Ge2CO6 (C2)

This crystal was built from Si2CO6 (C2; itself made from SiO2 by substitution) by replacing Si by Ge.

Method
The geometry is from PBEsol (420 eV cutoff) under symmetry constraints. Single-point runs followed with the hybrid HSEsol. Values from the machine-learned potential MACE-MPA-0 and r2SCAN follow a separate relaxation.

Computing times, on virtual CPUs of a shared Intel Xeon (Granite Rapids) server
Method | k-points | One run
PBEsol | 6×6×5 | 60 s on 1 CPU
r2SCAN | 6×6×5 | 39 s on 1 CPU
HSEsol | 3×3×3 | 57 s on 1 CPU
MACE-MPA-0 | n/a | under 1 s on 1 CPU
One run is the wall time to compute the 9-atom cell from scratch, at fixed geometry with those k-points, plus any analysis of its bands, orbitals and charges, which differs between methods.

The formation energy's elemental references include diamond-cubic C.

Structure
The crystal is monoclinic (C2). Its primitive cell in POSCAR format:
Ge2CO6
1.0
3.8441 2.4703 0.0091
3.8441 -2.4703 0.0091
-0.0089 0 -5.2757
C O Ge
1 6 2
Direct
0.47 0.53 0
0.2333 0.1048 0.5373
0.1612 0.5452 0.9672
0.6065 0.349 0.2158
0.651 0.3935 0.7842
0.4548 0.8388 0.0328
0.8952 0.7667 0.4627
0.537 0.009 0.3129
0.991 0.463 0.6871

Ge has 4 O at 1.74 to 1.79 Å; C has 4 O at 1.39 Å.

Properties
Property | PBEsol | HSEsol | MACE-MPA-0 | r2SCAN
Band gap (eV) | 3.66 | 5.63 | n/a | 4.55
Formation energy (eV/atom) | −1.438 | n/a | −1.512 | −1.488
Volume per atom (Å³) | 11.13 | n/a | 11.74 | 11.09
Bulk modulus (GPa) | 74 | n/a | 74 | 81
Harmonic-mean electron mass (m_e) | 0.519 | n/a | n/a | 0.517
Harmonic-mean hole mass (m_e) | 3.64 | n/a | n/a | 3.48
Shear modulus (GPa) | 40 | n/a | 40 | 44

In PBEsol the gap is indirect; the valence edge is mainly O p; the conduction edge is mainly Ge s, O p and O s.

Stability
At 0 K, PBEsol finds no imaginary vibration at the zone centre.